Monoclinic Ce2RhGe from first principles

Ce2RhGe was derived from La2IrGe (P21/m) by replacing La by Ce, then replacing Ir by Rh.

VASP relaxed the cell in PBEsol, with PBE PAW potentials (Ge_d, Rh_pv, Ce), a 500 eV cutoff, Gaussian smearing of 0.1 eV. A copy was also relaxed with the machine-learned potential MACE-MPA-0.

Computing times, on virtual CPUs of a shared Intel Xeon server
Method | k-points | One run
PBEsol (VASP) | 6×9×5 | 5 min on 16 CPUs
MACE-MPA-0 | n/a | under 1 s on 1 CPU
One run is the wall time to compute the 8-atom cell from scratch, at fixed geometry with those k-points, plus any analysis of its bands, orbitals and charges, which differs between methods.

The density of states is a broadened average over interpolated bands, and can be 20% or more from the value at the Fermi level itself. The spins were started parallel, and another order may lie lower.

The crystal is monoclinic (P21/m). Its primitive cell in fractional coordinates:
a, b, c = 5.844, 4.017, 7.999 Å; α, β, γ = 90°, 108.74°, 90°
Ge 0.6384 0.75 0.298
Ge 0.3616 0.25 0.702
Ce 0.1905 0.75 0.406
Ce 0.8095 0.25 0.594
Ce 0.7189 0.75 0.9389
Ce 0.2811 0.25 0.0611
Rh 0.1246 0.75 0.7986
Rh 0.8754 0.25 0.2014

At 0 K, MACE-MPA-0 finds no imaginary vibration in a supercell of 32 atoms.

Property | PBEsol | MACE-MPA-0
Formation energy (eV/atom) | −0.674 | −0.752
Spin moment per atom (μB) | 0.14 | n/a
Volume per atom (Å³) | 22.23 | 23.47
Bulk modulus (GPa) | n/a | 69
Density of states at E_F (states/eV per atom) | 2.41 | n/a

It has no band gap in PBEsol, and the states at the Fermi level are mainly Ce f. PBEsol in the program GPAW has no result, as it didn't converge within the allowed steps.